Relaxed structures: WN

Films of WN with (11-20) faces were cut to different thicknesses. Each has the bulk's composition, and bare surfaces. The in-plane lattice was held at the bulk's, and all atoms relaxed.

The (11-20) surface of WN (P-6m2), 5.7 Å film, relaxed in PBE (GPAW):
8
Lattice="2.9002 0 0 0 4.9648 0 0 0 17.3042" pbc="T T F"
N 0 4.083 6.584
W 1.45 2.586 6.69
N 0 1.616 7.913
W 1.45 4.954 7.862
W 1.45 2.472 9.442
N 0 4.098 9.391
W 1.45 0.104 10.614
N 0 1.601 10.72

The (11-20) surface of WN (P-6m2), 7.2 Å film, relaxed in PBE (GPAW):
10
Lattice="2.9002 0 0 0 4.9648 0 0 0 18.739" pbc="T T F"
N 0 4.114 6.572
W 1.45 2.598 6.659
N 0 1.614 7.925
W 1.45 4.939 7.868
W 1.45 2.437 9.369
N 0 4.133 9.369
N 0 1.614 10.814
W 1.45 4.939 10.871
W 1.45 2.598 12.08
N 0 4.114 12.166

The (11-20) surface of WN (P-6m2), 8.6 Å film, relaxed in PBE (GPAW):
12
Lattice="2.9002 0 0 0 4.9648 0 0 0 20.1737" pbc="T T F"
N 0 4.13 6.567
W 1.45 2.602 6.682
W 1.45 4.938 7.847
N 0 1.604 7.915
W 1.45 2.457 9.367
N 0 4.128 9.388
N 0 1.646 10.786
W 1.45 4.939 10.807
W 1.45 2.456 12.327
N 0 4.086 12.259
W 1.45 0.119 13.492
N 0 1.648 13.607

The (11-20) surface of WN (P-6m2), 10.0 Å film, relaxed in PBE (GPAW):
14
Lattice="2.9002 0 0 0 4.9648 0 0 0 21.6084" pbc="T T F"
N 0 4.126 6.574
W 1.45 2.602 6.684
N 0 1.597 7.916
W 1.45 4.931 7.873
W 1.45 2.476 9.338
N 0 4.136 9.385
N 0 1.647 10.804
W 1.45 4.952 10.804
N 0 4.136 12.223
W 1.45 2.476 12.271
N 0 1.597 13.692
W 1.45 4.931 13.735
W 1.45 2.602 14.924
N 0 4.126 15.034
